HfSnSi2O8 (P21)

This crystal was modelled from GeSiO4 (I-4; itself made from SiO2 by substitution) by replacing Ge by C, then replacing C by Sn, then making a 2 + 2 superlattice of Sn and Hf (100) planes.

Method
We optimised the atoms and lattice with plane-wave PBE in VASP, keeping the symmetry. We then ran the hybrid HSE06@PBE (GPAW) on the result. For comparison we relaxed it with the machine-learned potential SevenNet-l3i5.

Computing times, on virtual CPUs of a shared server
Method | k-points | One run
PBE (VASP) | 4×3×2 | not given
mBJ (VASP) | 4×3×2 | not given
HSE06@PBE (GPAW) | 3×2×1 | 2.1 min on 8 CPUs
SevenNet-l3i5 | n/a | under 1 s on 1 CPU
One run is the wall time to compute the 24-atom cell from scratch, at fixed geometry with those k-points, plus any analysis of its bands, orbitals and charges, which differs between methods.

An atom moved by 1.0 Å as the cell relaxed, so its bonds may not be those that it was built with.

Structure
The crystal is monoclinic, P21 (No. 4), with a = 5.573 Å, b = 7.836 Å, c = 11.173 Å, β = 90.3°. Its sites are O 2a (0.563, 0.373, 0.1179), 2a (0.416, 0.328, 0.5795), 2a (0.022, 0.320, 0.1587), 2a (0.141, 0.935, 0.3572), 2a (0.203, 0.649, 0.0182), 2a (0.194, 0.706, 0.5282), 2a (0.703, 0.070, 0.2066), 2a (0.290, 0.620, 0.2993); Si 2a (0.773, 0.228, 0.1165), 2a (0.303, 0.771, 0.4001); Hf 2a (0.269, 0.494, 0.1495); Sn 2a (0.805, 0.006, 0.3677).

Stability
At 0 K, SevenNet-l3i5 finds no imaginary vibration in a supercell of 48 atoms.

Properties
Band gap (eV): PBE gives 3.33, HSE06@PBE gives 5.10
Formation energy (eV/atom): PBE gives −2.563, SevenNet-l3i5 gives −2.548
Volume per atom (Å³): PBE gives 20.33, SevenNet-l3i5 gives 20.54
Bulk modulus (GPa): SevenNet-l3i5 gives 15

In PBE the gap is nearly direct in this ordered cell; the valence edge is mainly O p; the conduction edge is mainly Sn s, O p and O s.